Relaxed structures: HfTi3Si4

In HfTi3Si4, every Hf atom was replaced by V, Zr, Nb or Ta. Each began in the structure of HfTi3Si4, and the atoms and the lattice relaxed within its symmetry.

NbTi3Si4 (Pm), relaxed in PBE (VASP):
{"group": "Pm", "cell": {"a": 5.027, "b": 3.667, "c": 6.531, "beta": 90.05}, "sites": [["Nb", "1a", 0.8719, 0, 0.1764], ["Si", "1a", 0.1474, 0, 0.5456], ["Si", "1a", 0.356, 0, 0.0429], ["Si", "1b", 0.6402, 0.5, 0.9508], ["Si", "1b", 0.8553, 0.5, 0.4612], ["Ti", "1a", 0.6286, 0, 0.675], ["Ti", "1b", 0.1284, 0.5, 0.8244], ["Ti", "1b", 0.3722, 0.5, 0.3236]]}

TaTi3Si4 (Pm), relaxed in PBE (VASP):
{"group": "Pm", "cell": {"a": 5.018, "b": 3.673, "c": 6.512, "beta": 90.1}, "sites": [["Si", "1a", 0.1483, 0, 0.5461], ["Si", "1a", 0.3562, 0, 0.0427], ["Si", "1b", 0.6394, 0.5, 0.9501], ["Si", "1b", 0.8554, 0.5, 0.4616], ["Ta", "1a", 0.8718, 0, 0.1759], ["Ti", "1a", 0.63, 0, 0.6752], ["Ti", "1b", 0.1272, 0.5, 0.8257], ["Ti", "1b", 0.3718, 0.5, 0.3227]]}

VTi3Si4 (Pm), held on the lattice of HfTi3Si4, relaxed in PBE (VASP):
{"group": "Pm", "cell": {"a": 5.079, "b": 3.681, "c": 6.645, "beta": 90.51}, "sites": [["Si", "1a", 0.1421, 0, 0.4584], ["Si", "1a", 0.3517, 0, 0.9525], ["Si", "1b", 0.6497, 0.5, 0.0376], ["Si", "1b", 0.8545, 0.5, 0.5519], ["Ti", "1a", 0.6257, 0, 0.3244], ["Ti", "1b", 0.1321, 0.5, 0.1768], ["Ti", "1b", 0.3721, 0.5, 0.6762], ["V", "1a", 0.8721, 0, 0.8221]]}
